Crystal record: Sb4AlP5 (I-4m2)

This crystal was modelled from In4AlP5 (I-4m2; itself made from InP by substitution) by replacing In by Sb.

We optimised the atoms and lattice with plane-wave r2SCAN in VASP, keeping the symmetry. For comparison we relaxed it with PBEsol (VASP) and the machine-learned potential PET-OMat-S.

Computing times, on virtual CPUs of a shared AMD EPYC server
Method | k-points | One run
r2SCAN (VASP) | 8×8×8 | 5.5 min on 2 CPUs
PBEsol (VASP) | 8×8×8 | 4.9 min on 1 CPU
r2SCAN+D3(BJ) (VASP) | 8×8×8 | 6.4 min on 2 CPUs
N12-SX (VASP) | 4×4×4 | 12 min on 16 CPUs
HSE06 (VASP) | 4×4×4 | 11 min on 16 CPUs
PET-OMat-S | n/a | under 1 s on 1 CPU
One run is the wall time to compute the 10-atom cell from scratch, at fixed geometry with those k-points, plus any analysis of its bands, orbitals and charges, which differs between methods.

The cell's proportions changed by 33% as it relaxed. A machine-learned potential finds that this structure, once disturbed, distorts and gains at least 208 meV per atom. The formation energy's elemental references include orthorhombic P. The density of states is a broadened average over interpolated bands, and can be 20% or more from the value at the Fermi level itself.

data_Sb4AlP5
_symmetry_space_group_name_H-M 'I-4m2'
_symmetry_Int_Tables_number 119
_cell_length_a 3.837
_cell_length_b 3.837
_cell_length_c 35.459
_cell_angle_alpha 90
_cell_angle_beta 90
_cell_angle_gamma 90
loop_
_atom_site_label
_atom_site_fract_x
_atom_site_fract_y
_atom_site_fract_z
Al1 0 0 0
P1 0.5 0 0.0384
P2 0 0.5 0.1457
P3 0.5 0 0.25
Sb1 0 0 0.1977
Sb2 0 0 0.4102

Property | r2SCAN | PBEsol | PET-OMat-S
Formation energy (eV/atom) | 0.245 | 0.242 | 0.224
Volume per atom (Å³) | 26.10 | 25.45 | 26.85
Density of states at E_F (states/eV per atom) | 0.33 | 0.35 | n/a

It has no band gap in r2SCAN, and the states at the Fermi level are mainly P p and Sb p.

At 0 K, PET-OMat-S finds it unstable, with imaginary vibration at the zone centre (down to 61i cm⁻¹). In r2SCAN it is unstable against its elements.